Relaxed structures: Fe3Pt

A uniaxial stress strained Fe3Pt along [001]. Positive strain is tensile. The atoms and the rest of the lattice relaxed, so that the only stress is the imposed one.

Fe3Pt (Pm-3m), -2% uniaxial strain along [001], spin-polarized, relaxed in PBEsol (VASP):
{"group": "P4/mmm", "cell": {"a": 3.704, "c": 3.593}, "sites": [["Fe", "1b", 0, 0, 0.5], ["Fe", "2f", 0, 0.5, 0], ["Pt", "1d", 0.5, 0.5, 0.5]]}

Fe3Pt (Pm-3m), -1% uniaxial strain along [001], spin-polarized, relaxed in PBEsol (VASP):
{"group": "P4/mmm", "cell": {"a": 3.684, "c": 3.63}, "sites": [["Fe", "1b", 0, 0, 0.5], ["Fe", "2f", 0, 0.5, 0], ["Pt", "1d", 0.5, 0.5, 0.5]]}

Fe3Pt (Pm-3m), +1% uniaxial strain along [001], spin-polarized, relaxed in PBEsol (VASP):
{"group": "P4/mmm", "cell": {"a": 3.652, "c": 3.703}, "sites": [["Fe", "1b", 0, 0, 0.5], ["Fe", "2f", 0, 0.5, 0], ["Pt", "1d", 0.5, 0.5, 0.5]]}

Fe3Pt (Pm-3m), +2% uniaxial strain along [001], spin-polarized, relaxed in PBEsol (VASP):
{"group": "P4/mmm", "cell": {"a": 3.64, "c": 3.74}, "sites": [["Fe", "1b", 0, 0, 0.5], ["Fe", "2f", 0, 0.5, 0], ["Pt", "1d", 0.5, 0.5, 0.5]]}

Fe3Pt (Pm-3m), +2% uniaxial strain along [001], other dimensions held, spin-polarized, relaxed in PBEsol (VASP):
{"group": "P4/mmm", "cell": {"a": 3.667, "c": 3.74}, "sites": [["Fe", "1b", 0, 0, 0.5], ["Fe", "2f", 0, 0.5, 0], ["Pt", "1d", 0.5, 0.5, 0.5]]}
